Relaxed structures: In4P2AsSb

In In4P2AsSb, every As atom was replaced by N or Bi. Each began in the structure of In4P2AsSb, and the atoms and the lattice relaxed within its symmetry.

In4P2NSb (R3m), relaxed in PBEsol (VASP):
{"group": "R3m", "cell": {"a": 4.081, "c": 41.162}, "sites": [["In", "3a", 0, 0, 0.0523], ["In", "3a", 0, 0, 0.3215], ["In", "3a", 0, 0, 0.5711], ["In", "3a", 0, 0, 0.8023], ["N", "3a", 0, 0, 0], ["P", "3a", 0, 0, 0.2588], ["P", "3a", 0, 0, 0.7417], ["Sb", "3a", 0, 0, 0.5024]]}

In4P2NSb (R3m), relaxed in LDA (CP2K):
{"group": "R3m", "cell": {"a": 4.057, "c": 40.831}, "sites": [["In", "3a", 0, 0, 0.0525], ["In", "3a", 0, 0, 0.3215], ["In", "3a", 0, 0, 0.5709], ["In", "3a", 0, 0, 0.8025], ["N", "3a", 0, 0, 0.9999], ["P", "3a", 0, 0, 0.2587], ["P", "3a", 0, 0, 0.7417], ["Sb", "3a", 0, 0, 0.5022]]}

In4P2BiSb (R3m), relaxed in PBEsol (VASP):
{"group": "R3m", "cell": {"a": 4.404, "c": 43.6}, "sites": [["Bi", "3a", 0, 0, 0.9986], ["In", "3a", 0, 0, 0.1907], ["In", "3a", 0, 0, 0.4347], ["In", "3a", 0, 0, 0.6935], ["In", "3a", 0, 0, 0.932], ["P", "3a", 0, 0, 0.2492], ["P", "3a", 0, 0, 0.7517], ["Sb", "3a", 0, 0, 0.4995]]}

In4P2BiSb (R3m), relaxed in LDA (CP2K):
{"group": "R3m", "cell": {"a": 4.372, "c": 43.174}, "sites": [["Bi", "3a", 0, 0, 0.0012], ["In", "3a", 0, 0, 0.0678], ["In", "3a", 0, 0, 0.3069], ["In", "3a", 0, 0, 0.5653], ["In", "3a", 0, 0, 0.8094], ["P", "3a", 0, 0, 0.2484], ["P", "3a", 0, 0, 0.7506], ["Sb", "3a", 0, 0, 0.5005]]}
